Crystal record: Gd3Pt4Au7 (Pnnm)

The starting structure is that of Ca3Au7Ge4 (Pnnm), with Ca replaced by Gd, and Ge replaced by Pt.

Method
VASP relaxed the atoms and the lattice in PBE+U, with PBE PAW potentials (Gd, Pt, Au), a 520 eV cutoff, Gaussian smearing of 0.1 eV, U = 6 eV on Gd f and 3×2×6 k-points along the computed cell's own vectors. The spins are collinear and spin–orbit coupling is left out, so no moment has an orbital part. An atom's moment is the part within a sphere round it, so the atoms' moments needn't add up to the cell's. In a test, a search of spin orders like the one below ended with antiparallel spins for three in four known antiferromagnets, and with parallel ones for seven in eight ferromagnets.

Computing times, on virtual CPUs of a shared Intel Xeon server
Method | k-points | Work | Runs | Total CPU time
PBE+U (VASP) | 3×2×6 | 1 cell of 28 atoms, relaxed | 7 | 56 h
A total includes any relaxation, mostly from another method's geometry, and further runs for band edges, spin states, other properties or references, whose cells and meshes can differ.

A machine-learned potential finds that the relaxed structure, once disturbed, distorts and gains about 46 meV per atom or more. The PBE+U formation energy is against the pure elements, each relaxed by the same method, and has no fitted corrections. In a test on known compounds, such values lay typically 0.05 eV per atom from measured enthalpies, and over 0.18 in one case of ten. It doesn't show whether the crystal is stable against other compounds.

Structure
The crystal is orthorhombic (Pnnm). Its 28-atom cell in POSCAR format:
Gd3Pt4Au7
1.0
9.1904 0 0
0 13.9557 0
0 0 4.5287
Gd Pt Au
6 8 14
Direct
0.9718 0.1884 0
0.0282 0.8116 0
0.5282 0.6884 0.5
0.4718 0.3116 0.5
0 0.5 0
0.5 0 0.5
0.3248 0.2082 0
0.6752 0.7918 0
0.1752 0.7082 0.5
0.8248 0.2918 0.5
0.2628 0.393 0
0.7372 0.607 0
0.2372 0.893 0.5
0.7628 0.107 0.5
0.234 0.0114 0
0.766 0.9886 0
0.266 0.5114 0.5
0.734 0.4886 0.5
0.2786 0.6307 0
0.7214 0.3693 0
0.2214 0.1307 0.5
0.7786 0.8693 0.5
0 0 0.5
0.5 0.5 0
0.6153 0.1724 0
0.3847 0.8276 0
0.8847 0.6724 0.5
0.1153 0.3276 0.5

Spin moments in μB, in the same order of atoms:
PBE+U: 6.90 6.90 6.90 6.90 6.90 6.90 −0.02 −0.02 −0.02 −0.02 −0.02 −0.02 −0.02 −0.02 0.00 0.00 0.00 0.00 0.00 0.00 0.00 0.00 0.00 0.00 0.00 0.00 0.00 0.00

Results
Net spin moment of the 28-atom cell: PBE+U gives 43.08 μB
Formation energy: PBE+U gives −0.563 eV/atom
Volume: PBE+U gives 20.74 Å³ per atom

In PBE+U the state given has parallel spins, and no gap or one of under 0.1 eV. Its spins started with sizes of 7 μB on Gd. The crystal was first relaxed from a start with parallel spins, and two other patterns of signs were then tried at that geometry. The first state is the one given. The nearest other had antiparallel spins that cancel, and lay 2 meV per atom of Gd above it. So small a difference leaves the true order open. The relaxation kept the symmetry of the atoms and their starting spins. Any distortions of under 0.02 Å were then averaged out.